Relaxed structures: CsLi2BiBr6

Films of CsLi2BiBr6 with (11-20) faces were cut to different thicknesses. Each has the bulk's composition, and bare surfaces. Indices refer to the conventional cell of the ordered crystal (R-3). The in-plane lattice was held at the bulk's, and all atoms relaxed.

The (11-20) surface of CsLi2BiBr6 (R-3), 3.5 Å film, relaxed in HSE06:
10
Lattice="11.9511 0.016 0 -3.6735 8.9331 0 0 0 15.4182" pbc="T T F"
Br 3.089 7.607 6.601
Br 0.697 3.873 6.867
Br 9.426 1.856 7.116
Li 7.23 0.813 7.642
Bi -1.837 4.467 7.709
Cs 4.139 4.475 7.709
Li 1.048 8.136 7.777
Br -1.148 7.093 8.302
Br 7.581 5.076 8.552
Br 5.189 1.342 8.817

The (11-20) surface of CsLi2BiBr6 (R-3), 3.5 Å film, relaxed in PBEsol:
10
Lattice="11.7628 -0.0001 0 -3.6275 8.7954 0 0 0 15.4182" pbc="T T F"
Br 3.098 7.494 6.62
Br 0.708 3.996 6.731
Br 9.389 1.741 7.139
Li 7.138 0.832 7.703
Bi -1.814 4.398 7.709
Cs 4.068 4.398 7.709
Li 0.998 7.963 7.716
Br -1.253 7.054 8.279
Br 7.427 4.799 8.687
Br 5.038 1.301 8.798

The (11-20) surface of CsLi2BiBr6 (R-3), 3.5 Å film, relaxed in r2SCAN:
10
Lattice="11.9367 -0.0111 0 -3.6893 8.9275 0 0 0 15.4182" pbc="T T F"
Br 3.071 7.591 6.59
Br 0.698 3.956 6.805
Br 9.453 1.801 7.122
Li 7.231 0.8 7.659
Bi -1.845 4.464 7.709
Cs 4.124 4.458 7.709
Li 1.017 8.117 7.759
Br -1.206 7.115 8.297
Br 7.55 4.961 8.613
Br 5.176 1.325 8.828

The (11-20) surface of CsLi2BiBr6 (R-3), 3.5 Å film, relaxed in r2SCAN+rVV10:
10
Lattice="11.7921 0.0061 0 -3.6319 8.8161 0 0 0 15.4182" pbc="T T F"
Br 3.036 7.515 6.55
Br 0.699 3.967 6.712
Br 9.356 1.783 7.043
Li 7.155 0.805 7.658
Bi -1.816 4.408 7.709
Cs 4.08 4.411 7.709
Li 1.006 8.017 7.76
Br -1.196 7.039 8.376
Br 7.461 4.855 8.706
Br 5.124 1.308 8.868

The (11-20) surface of CsLi2BiBr6 (R-3), 6.9 Å film, relaxed in HSE06:
20
Lattice="11.9511 0.016 0 -3.6735 8.9331 0 0 0 18.8769" pbc="T T F"
Br 1.284 4.585 6.698
Br 10.599 1.283 7.026
Br 3.571 7.835 7.156
Bi -1.236 3.993 7.63
Li 8.161 1.011 8.03
Li 1.337 7.126 7.99
Br 7.798 3.647 8.214
Br -1.309 6.838 8.313
Cs 4.362 4.743 8.677
Br 4.529 1.02 8.805
Br -0.39 3.455 10.072
Cs 8.054 8.68 10.2
Br 1.774 6.57 10.564
Br 8.292 0.844 10.663
Li 7.929 3.479 10.847
Li -0.871 6.282 10.887
Bi 5.374 0.482 11.247
Br 8.845 5.589 11.721
Br 5.491 3.207 11.851
Br -0.819 8.823 12.179

The (11-20) surface of CsLi2BiBr6 (R-3), 6.9 Å film, relaxed in PBEsol:
20
Lattice="11.7628 -0.0001 0 -3.6275 8.7954 0 0 0 18.8769" pbc="T T F"
Br 1.288 4.533 6.781
Br 10.41 1.242 7.047
Br 3.592 7.621 7.186
Bi -1.256 3.957 7.682
Li 7.997 0.978 8.041
Li 1.331 6.989 7.991
Br 7.63 3.594 8.225
Br -1.314 6.785 8.327
Br 4.549 0.973 8.715
Cs 4.271 4.614 8.751
Cs 7.932 8.579 10.126
Br -0.482 3.425 10.162
Br 1.754 6.408 10.55
Br 8.2 0.804 10.652
Li 7.833 3.42 10.836
Li -0.891 6.204 10.885
Bi 5.324 0.441 11.195
Br 8.611 5.572 11.691
Br 5.421 3.155 11.829
Br -0.847 8.66 12.096

The (11-20) surface of CsLi2BiBr6 (R-3), 6.9 Å film, relaxed in r2SCAN:
20
Lattice="11.9367 -0.0111 0 -3.6893 8.9275 0 0 0 18.8769" pbc="T T F"
Br 1.296 4.576 6.742
Br 10.568 1.257 7.014
Br 3.579 7.793 7.148
Bi -1.252 3.996 7.644
Li 8.133 0.995 8.019
Li 1.331 7.094 7.973
Br 7.772 3.64 8.224
Br -1.332 6.845 8.318
Cs 4.354 4.723 8.725
Br 4.56 1.012 8.77
Br -0.436 3.446 10.107
Cs 8.017 8.652 10.152
Br 1.767 6.541 10.559
Br 8.288 0.807 10.652
Li 7.928 3.452 10.858
Li -0.897 6.292 10.904
Bi 5.376 0.462 11.232
Br 8.792 5.582 11.729
Br 5.492 3.19 11.863
Br -0.862 8.809 12.135

The (11-20) surface of CsLi2BiBr6 (R-3), 6.9 Å film, relaxed in r2SCAN+rVV10:
20
Lattice="11.7921 0.0061 0 -3.6319 8.8161 0 0 0 18.8769" pbc="T T F"
Br 1.33 4.519 6.751
Br 10.461 1.22 7.017
Br 3.548 7.717 7.133
Bi -1.213 3.937 7.641
Li 8.034 1.007 8.018
Li 1.317 7.03 7.974
Br 7.68 3.622 8.236
Br -1.316 6.771 8.323
Cs 4.323 4.695 8.745
Br 4.48 1.022 8.774
Br -0.4 3.389 10.103
Cs 7.918 8.538 10.132
Br 8.192 0.795 10.64
Br 1.764 6.456 10.554
Li 7.839 3.41 10.859
Li -0.869 6.197 10.903
Bi 5.293 0.475 11.236
Br 8.693 5.517 11.744
Br 5.411 3.197 11.86
Br -0.882 8.708 12.125

The (11-20) surface of CsLi2BiBr6 (R-3), 10.4 Å film, relaxed in HSE06:
30
Lattice="11.9511 0.016 0 -3.6735 8.9331 0 0 0 22.3356" pbc="T T F"
Br 0.023 5.021 6.239
Br 7.929 3.063 6.427
Br 3.004 7.811 6.408
Cs 4.481 4.754 7.465
Li 0.909 7.171 7.535
Li 7.102 0.952 7.616
Bi 9.595 5.097 7.638
Br -1.555 7.664 8.401
Br 4.839 1.341 8.909
Br -1.176 3.695 9.603
Br 7.386 5.412 9.588
Br 8.459 0.716 9.89
Br 1.956 6.36 9.894
Li 8.219 3.328 10.831
Cs 0 0 11.168
Bi 5.976 0.008 11.168
Li 0.059 5.622 11.504
Br 6.322 2.589 12.441
Br -0.182 8.233 12.445
Br 0.892 3.537 12.748
Br 9.453 5.254 12.733
Br 3.439 7.608 13.427
Br 9.832 1.285 13.934
Bi -1.317 3.852 14.698
Li 1.175 7.997 14.719
Li 7.368 1.778 14.8
Cs 3.797 4.195 14.87
Br 5.274 1.138 15.927
Br 0.349 5.886 15.909
Br 8.255 3.928 16.097

The (11-20) surface of CsLi2BiBr6 (R-3), 10.4 Å film, relaxed in PBEsol:
30
Lattice="11.7628 -0.0001 0 -3.6275 8.7954 0 0 0 22.3356" pbc="T T F"
Br 0.064 5.06 6.31
Br 7.768 3.081 6.467
Br 3.077 7.672 6.466
Cs 4.448 4.669 7.552
Li 0.958 7.183 7.634
Li 7.071 0.952 7.667
Bi 9.458 5.037 7.725
Br -1.499 7.577 8.583
Br 4.768 1.257 8.861
Br -1.091 3.614 9.663
Br 7.267 5.332 9.664
Br 8.37 0.731 9.933
Br 1.98 6.221 9.908
Li 8.173 3.268 10.937
Cs 0 0 11.168
Bi 5.881 0 11.168
Li -0.038 5.527 11.398
Br 6.155 2.575 12.428
Br -0.235 8.065 12.403
Br 0.868 3.463 12.672
Br 9.226 5.181 12.672
Br 3.368 7.538 13.475
Br 9.635 1.219 13.753
Bi -1.323 3.758 14.611
Li 7.178 1.612 14.702
Li 1.064 7.844 14.668
Cs 3.687 4.127 14.783
Br 5.059 1.123 15.87
Br 0.367 5.714 15.868
Br 8.071 3.735 16.026

The (11-20) surface of CsLi2BiBr6 (R-3), 10.4 Å film, relaxed in r2SCAN:
30
Lattice="11.9367 -0.0111 0 -3.6893 8.9275 0 0 0 22.3356" pbc="T T F"
Br 0.05 5.033 6.268
Br 7.947 3.043 6.431
Br 3.02 7.812 6.407
Cs 4.457 4.733 7.465
Li 7.123 0.947 7.642
Li 0.926 7.187 7.563
Bi 9.594 5.061 7.674
Br -1.524 7.639 8.515
Br 4.839 1.332 8.898
Br -1.146 3.664 9.634
Br 7.363 5.365 9.6
Br 8.469 0.694 9.908
Br 1.976 6.331 9.887
Li 8.247 3.304 10.901
Cs 0 0 11.168
Bi 5.968 -0.006 11.168
Li 0.001 5.612 11.435
Br 6.271 2.585 12.448
Br -0.222 8.222 12.428
Br 0.885 3.552 12.735
Br 9.393 5.252 12.701
Br 3.408 7.584 13.438
Br 9.771 1.277 13.821
Bi -1.346 3.856 14.662
Li 1.125 7.969 14.694
Li 7.321 1.729 14.772
Cs 3.79 4.183 14.871
Br 5.227 1.104 15.929
Br 0.301 5.874 15.904
Br 8.197 3.883 16.067

The (11-20) surface of CsLi2BiBr6 (R-3), 10.4 Å film, relaxed in r2SCAN+rVV10:
30
Lattice="11.7921 0.0061 0 -3.6319 8.8161 0 0 0 22.3356" pbc="T T F"
Br 0.101 4.956 6.333
Br 7.831 3.032 6.444
Br 3.007 7.741 6.418
Cs 4.39 4.67 7.474
Li 0.941 7.117 7.603
Li 7.034 0.964 7.669
Bi 9.485 5.011 7.715
Br -1.471 7.545 8.598
Br 4.754 1.337 8.912
Br 7.256 5.316 9.622
Br -1.11 3.586 9.664
Br 8.385 0.691 9.903
Br 1.992 6.231 9.898
Li 8.174 3.269 10.931
Cs 0 0 11.168
Bi 5.896 0.003 11.168
Li -0.014 5.553 11.404
Br 6.169 2.591 12.438
Br -0.225 8.132 12.433
Br 0.904 3.506 12.714
Br 9.27 5.236 12.672
Br 3.406 7.485 13.424
Br 9.631 1.278 13.737
Bi -1.325 3.811 14.621
Li 7.219 1.705 14.733
Li 1.126 7.858 14.667
Cs 3.771 4.152 14.862
Br 5.154 1.081 15.917
Br 0.329 5.791 15.892
Br 8.06 3.867 16.003
